Computed properties of NbW2Re5P8 (Pmm2)

This crystal was modelled from NbW2Mo5P8 (Pmm2; itself made from MoP by substitution) by replacing Mo by Re.

PBEsol: plane-wave DFT (Quantum ESPRESSO), gave the structure
SevenNet-l3i5: machine-learned potential, relaxed for itself
r2SCAN: meta-GGA DFT (VASP), at the PBEsol geometry

Computing times, on virtual CPUs of a shared server
Method | k-points | One run
PBEsol (Quantum ESPRESSO) | 9×5×3 | 7 min on 8 CPUs
r2SCAN (VASP) | 9×5×3 | not given
SevenNet-l3i5 | n/a | 1.3 s on 1 CPU
One run is the wall time to compute the 16-atom cell from scratch, at fixed geometry with those k-points, plus any analysis of its bands, orbitals and charges, which differs between methods.

The density of states is a broadened average over interpolated bands, and can be 20% or more from the value at the Fermi level itself. The formation energy's elemental references include orthorhombic P.

The crystal is orthorhombic (Pmm2). Its primitive cell in fractional coordinates:
a, b, c = 3.235, 6.228, 11.238 Å; α, β, γ = 90°, 90°, 90°
P 0.5 0.2534 0.0838
P 0.5 0.7466 0.0838
P 0 0.2504 0.3322
P 0 0.7496 0.3322
P 0.5 0.2436 0.5842
P 0.5 0.7564 0.5842
P 0 0.2502 0.8336
P 0 0.7498 0.8336
Nb 0 0.5 0.5013
Re 0 0 0.0007
Re 0 0.5 0.9989
Re 0.5 0.5 0.2506
Re 0.5 0 0.7522
Re 0.5 0.5 0.7493
W 0.5 0 0.2483
W 0 0 0.4974

Property | PBEsol | SevenNet-l3i5 | r2SCAN
Formation energy (eV/atom) | −0.386 | −0.355 | n/a
Volume per atom (Å³) | 14.15 | 14.42 | n/a
Density of states within 0.4 eV of E_F (states/eV per atom) | 0.47 | n/a | 0.41

It has no band gap in PBEsol.

At 0 K, SevenNet-l3i5 finds it unstable, with imaginary vibration at the zone centre (down to 54i cm⁻¹).